Relaxed structures: MgCu2

In MgCu2, every Cu atom was replaced by Li, Zn or Ag. Each began in the structure of MgCu2, and the atoms and the lattice relaxed within its symmetry.

MgCu2 (Fd-3m), relaxed in rVV10 (our DFT code):
{"group": "Fd-3m", "origin": 2, "cell": {"a": 7.063}, "sites": [["Cu", "16d", 0, 0, 0.5], ["Mg", "8a", 0.125, 0.125, 0.125]]}

MgCu2 (Fd-3m), relaxed in vdW-DF (SIESTA):
{"group": "Fd-3m", "origin": 2, "cell": {"a": 7.137}, "sites": [["Cu", "16d", 0, 0, 0.5], ["Mg", "8a", 0.125, 0.125, 0.125]]}

MgLi2 (Fd-3m), relaxed in PBEsol (VASP):
{"group": "Fd-3m", "origin": 2, "cell": {"a": 7.773}, "sites": [["Li", "16d", 0, 0, 0.5], ["Mg", "8a", 0.125, 0.125, 0.125]]}

MgLi2 (Fd-3m), relaxed in rVV10 (our DFT code):
{"group": "Fd-3m", "origin": 2, "cell": {"a": 7.758}, "sites": [["Li", "16d", 0, 0, 0.5], ["Mg", "8a", 0.125, 0.125, 0.125]]}

MgLi2 (Fd-3m), relaxed in r2SCAN (our DFT code):
{"group": "Fd-3m", "origin": 2, "cell": {"a": 7.831}, "sites": [["Li", "16d", 0, 0, 0.5], ["Mg", "8a", 0.125, 0.125, 0.125]]}

MgLi2 (Fd-3m), relaxed in vdW-DF (SIESTA):
{"group": "Fd-3m", "origin": 2, "cell": {"a": 7.843}, "sites": [["Li", "16d", 0, 0, 0.5], ["Mg", "8a", 0.125, 0.125, 0.125]]}

MgZn2 (Fd-3m), relaxed in rVV10 (our DFT code):
{"group": "Fd-3m", "origin": 2, "cell": {"a": 7.4}, "sites": [["Mg", "8a", 0.125, 0.125, 0.125], ["Zn", "16d", 0, 0, 0.5]]}

MgZn2 (Fd-3m), relaxed in vdW-DF (SIESTA):
{"group": "Fd-3m", "origin": 2, "cell": {"a": 7.405}, "sites": [["Mg", "8a", 0.125, 0.125, 0.125], ["Zn", "16d", 0, 0, 0.5]]}

MgAg2 (Fd-3m), unstable to distortion according to a learned potential, relaxed in PBEsol (VASP):
{"group": "Fd-3m", "origin": 2, "cell": {"a": 7.667}, "sites": [["Ag", "16d", 0, 0, 0.5], ["Mg", "8a", 0.125, 0.125, 0.125]]}

MgAg2 (Fd-3m), unstable to distortion according to a learned potential, relaxed in rVV10 (our DFT code):
{"group": "Fd-3m", "origin": 2, "cell": {"a": 7.849}, "sites": [["Ag", "16d", 0, 0, 0.5], ["Mg", "8a", 0.125, 0.125, 0.125]]}

MgAg2 (Fd-3m), unstable to distortion according to a learned potential, relaxed in r2SCAN (our DFT code):
{"group": "Fd-3m", "origin": 2, "cell": {"a": 7.735}, "sites": [["Ag", "16d", 0, 0, 0.5], ["Mg", "8a", 0.125, 0.125, 0.125]]}

MgAg2 (Fd-3m), unstable to distortion according to a learned potential, relaxed in vdW-DF (SIESTA):
{"group": "Fd-3m", "origin": 2, "cell": {"a": 7.951}, "sites": [["Ag", "16d", 0, 0, 0.5], ["Mg", "8a", 0.125, 0.125, 0.125]]}

MgAg2 (Fd-3m), held on the lattice of MgCu2, relaxed in PBEsol (VASP):
{"group": "Fd-3m", "origin": 2, "cell": {"a": 6.944}, "sites": [["Ag", "16d", 0, 0, 0.5], ["Mg", "8a", 0.125, 0.125, 0.125]]}

MgAg2 (Fd-3m), held on the lattice of MgCu2, relaxed in rVV10 (our DFT code):
{"group": "Fd-3m", "origin": 2, "cell": {"a": 7.063}, "sites": [["Ag", "16d", 0, 0, 0.5], ["Mg", "8a", 0.125, 0.125, 0.125]]}

MgAg2 (Fd-3m), held on the lattice of MgCu2, relaxed in r2SCAN (our DFT code):
{"group": "Fd-3m", "origin": 2, "cell": {"a": 6.96}, "sites": [["Ag", "16d", 0, 0, 0.5], ["Mg", "8a", 0.125, 0.125, 0.125]]}

MgAg2 (Fd-3m), held on the lattice of MgCu2, relaxed in vdW-DF (SIESTA):
{"group": "Fd-3m", "origin": 2, "cell": {"a": 7.135}, "sites": [["Ag", "16d", 0, 0, 0.5], ["Mg", "8a", 0.125, 0.125, 0.125]]}
